Relaxed structures: Cu2STe

The amount of Br in Cu2STe was varied, by putting it in place of one S atom in cells of 32 and 16 atoms. In each cell the atoms and the lattice relaxed.

Cu2STe (P4mm), relaxed in rev-vdW-DF2 (Quantum ESPRESSO):
{"group": "P4mm", "cell": {"a": 3.709, "c": 5.574}, "sites": [["Cu", "2c", 0, 0.5, 0.5234], ["S", "1b", 0.5, 0.5, 0.7671], ["Te", "1a", 0, 0, 0.1862]]}

Br substituting for S in Cu2STe (P4mm), 12.5% Br, relaxed in r2SCAN+D3(BJ) (VASP):
{"group": "I4mm", "cell": {"a": 10.555, "c": 11.217}, "sites": [["Br", "2a", 0, 0, 0.6114], ["Cu", "8c", 0.125, 0.125, 0.2367], ["Cu", "8c", 0.1324, 0.1324, 0.7513], ["Cu", "16e", 0.1236, 0.3749, 0.7363], ["S", "2a", 0, 0, 0.1195], ["S", "4b", 0, 0.5, 0.1191], ["S", "8c", 0.2493, 0.2493, 0.6207], ["Te", "8d", 0, 0.2526, 0.3975], ["Te", "8d", 0, 0.2537, 0.9038]]}

Br substituting for S in Cu2STe (P4mm), 12.5% Br, relaxed in rev-vdW-DF2 (Quantum ESPRESSO):
{"group": "I4mm", "cell": {"a": 10.566, "c": 11.248}, "sites": [["Br", "2a", 0, 0, 0.608], ["Cu", "8c", 0.1251, 0.1251, 0.2364], ["Cu", "8c", 0.1321, 0.1321, 0.7512], ["Cu", "16e", 0.1235, 0.3749, 0.7357], ["S", "2a", 0, 0, 0.1166], ["S", "4b", 0, 0.5, 0.1159], ["S", "8c", 0.249, 0.249, 0.6178], ["Te", "8d", 0, 0.2531, 0.4012], ["Te", "8d", 0, 0.254, 0.9077]]}

Br substituting for S in Cu2STe (P4mm), 25% Br, relaxed in r2SCAN+D3(BJ) (VASP):
{"group": "I4mm", "cell": {"a": 7.503, "c": 11.381}, "sites": [["Br", "2a", 0, 0, 0.6378], ["Cu", "8d", 0, 0.2476, 0.0148], ["Cu", "8d", 0, 0.2663, 0.502], ["S", "2a", 0, 0, 0.1302], ["S", "4b", 0, 0.5, 0.1286], ["Te", "8c", 0.2489, 0.2489, 0.8519]]}

Br substituting for S in Cu2STe (P4mm), 25% Br, relaxed in rev-vdW-DF2 (Quantum ESPRESSO):
{"group": "I4mm", "cell": {"a": 7.518, "c": 11.404}, "sites": [["Br", "2a", 0, 0, 0.6411], ["Cu", "8d", 0, 0.2472, 0.015], ["Cu", "8d", 0, 0.2664, 0.5026], ["S", "2a", 0, 0, 0.1332], ["S", "4b", 0, 0.5, 0.1312], ["Te", "8c", 0.2495, 0.2495, 0.8483]]}
